Relaxed structures: In3Al2PSb4

In In3Al2PSb4, every P atom was replaced by N or As. Each began in the structure of In3Al2PSb4, and the atoms and the lattice relaxed within its symmetry.

In3Al2PSb4 (R3m), relaxed in optB88-vdW (VASP):
{"group": "R3m", "cell": {"a": 4.473, "c": 54.746}, "sites": [["Al", "3a", 0, 0, 0.3995], ["Al", "3a", 0, 0, 0.5963], ["In", "3a", 0, 0, 0.2058], ["In", "3a", 0, 0, 0.8006], ["In", "3a", 0, 0, 0.9973], ["P", "3a", 0, 0, 0.5529], ["Sb", "3a", 0, 0, 0.1536], ["Sb", "3a", 0, 0, 0.3505], ["Sb", "3a", 0, 0, 0.7484], ["Sb", "3a", 0, 0, 0.9453]]}

In3Al2NSb4 (R3m), unstable to distortion according to a learned potential, relaxed in r2SCAN (our DFT code):
{"group": "R3m", "cell": {"a": 4.324, "c": 53.01}, "sites": [["Al", "3a", 0, 0, 0.411], ["Al", "3a", 0, 0, 0.6005], ["In", "3a", 0, 0, 0.0063], ["In", "3a", 0, 0, 0.1968], ["In", "3a", 0, 0, 0.7881], ["N", "3a", 0, 0, 0.4459], ["Sb", "3a", 0, 0, 0.0589], ["Sb", "3a", 0, 0, 0.2501], ["Sb", "3a", 0, 0, 0.6506], ["Sb", "3a", 0, 0, 0.8418]]}

In3Al2NSb4 (R3m), unstable to distortion according to a learned potential, relaxed in PBEsol (our DFT code):
{"group": "R3m", "cell": {"a": 4.293, "c": 52.969}, "sites": [["Al", "3a", 0, 0, 0.3995], ["Al", "3a", 0, 0, 0.5889], ["In", "3a", 0, 0, 0.2122], ["In", "3a", 0, 0, 0.8031], ["In", "3a", 0, 0, 0.9934], ["N", "3a", 0, 0, 0.5538], ["Sb", "3a", 0, 0, 0.1585], ["Sb", "3a", 0, 0, 0.3494], ["Sb", "3a", 0, 0, 0.7501], ["Sb", "3a", 0, 0, 0.9411]]}

In3Al2NSb4 (R3m), unstable to distortion according to a learned potential, relaxed in HSE06 (our DFT code):
{"group": "R3m", "cell": {"a": 4.322, "c": 52.782}, "sites": [["Al", "3a", 0, 0, 0.411], ["Al", "3a", 0, 0, 0.6004], ["In", "3a", 0, 0, 0.0062], ["In", "3a", 0, 0, 0.1966], ["In", "3a", 0, 0, 0.7883], ["N", "3a", 0, 0, 0.446], ["Sb", "3a", 0, 0, 0.059], ["Sb", "3a", 0, 0, 0.25], ["Sb", "3a", 0, 0, 0.6507], ["Sb", "3a", 0, 0, 0.8419]]}

In3Al2AsSb4 (R3m), relaxed in r2SCAN (our DFT code):
{"group": "R3m", "cell": {"a": 4.465, "c": 54.638}, "sites": [["Al", "3a", 0, 0, 0.3995], ["Al", "3a", 0, 0, 0.5977], ["As", "3a", 0, 0, 0.5527], ["In", "3a", 0, 0, 0.2043], ["In", "3a", 0, 0, 0.8], ["In", "3a", 0, 0, 0.9981], ["Sb", "3a", 0, 0, 0.1525], ["Sb", "3a", 0, 0, 0.3507], ["Sb", "3a", 0, 0, 0.7481], ["Sb", "3a", 0, 0, 0.9464]]}

In3Al2AsSb4 (R3m), relaxed in PBEsol (our DFT code):
{"group": "R3m", "cell": {"a": 4.447, "c": 54.372}, "sites": [["Al", "3a", 0, 0, 0.4023], ["Al", "3a", 0, 0, 0.6004], ["As", "3a", 0, 0, 0.4475], ["In", "3a", 0, 0, 0.0019], ["In", "3a", 0, 0, 0.2], ["In", "3a", 0, 0, 0.7957], ["Sb", "3a", 0, 0, 0.0536], ["Sb", "3a", 0, 0, 0.2518], ["Sb", "3a", 0, 0, 0.6493], ["Sb", "3a", 0, 0, 0.8475]]}

In3Al2AsSb4 (R3m), relaxed in optB88-vdW (VASP):
{"group": "R3m", "cell": {"a": 4.504, "c": 55.115}, "sites": [["Al", "3a", 0, 0, 0.4022], ["Al", "3a", 0, 0, 0.6005], ["As", "3a", 0, 0, 0.4472], ["In", "3a", 0, 0, 0.0019], ["In", "3a", 0, 0, 0.2001], ["In", "3a", 0, 0, 0.7957], ["Sb", "3a", 0, 0, 0.0537], ["Sb", "3a", 0, 0, 0.252], ["Sb", "3a", 0, 0, 0.6492], ["Sb", "3a", 0, 0, 0.8475]]}

In3Al2AsSb4 (R3m), relaxed in r2SCAN+SOC (our DFT code):
{"group": "R3m", "cell": {"a": 4.464, "c": 54.635}, "sites": [["Al", "3a", 0, 0, 0.4023], ["Al", "3a", 0, 0, 0.6005], ["As", "3a", 0, 0, 0.4474], ["In", "3a", 0, 0, 0.0019], ["In", "3a", 0, 0, 0.2], ["In", "3a", 0, 0, 0.7957], ["Sb", "3a", 0, 0, 0.0536], ["Sb", "3a", 0, 0, 0.2519], ["Sb", "3a", 0, 0, 0.6493], ["Sb", "3a", 0, 0, 0.8475]]}

In3Al2AsSb4 (R3m), relaxed in HSE06 (our DFT code):
{"group": "R3m", "cell": {"a": 4.46, "c": 54.576}, "sites": [["Al", "3a", 0, 0, 0.3995], ["Al", "3a", 0, 0, 0.5977], ["As", "3a", 0, 0, 0.5526], ["In", "3a", 0, 0, 0.2042], ["In", "3a", 0, 0, 0.8], ["In", "3a", 0, 0, 0.9982], ["Sb", "3a", 0, 0, 0.1524], ["Sb", "3a", 0, 0, 0.3507], ["Sb", "3a", 0, 0, 0.7481], ["Sb", "3a", 0, 0, 0.9464]]}
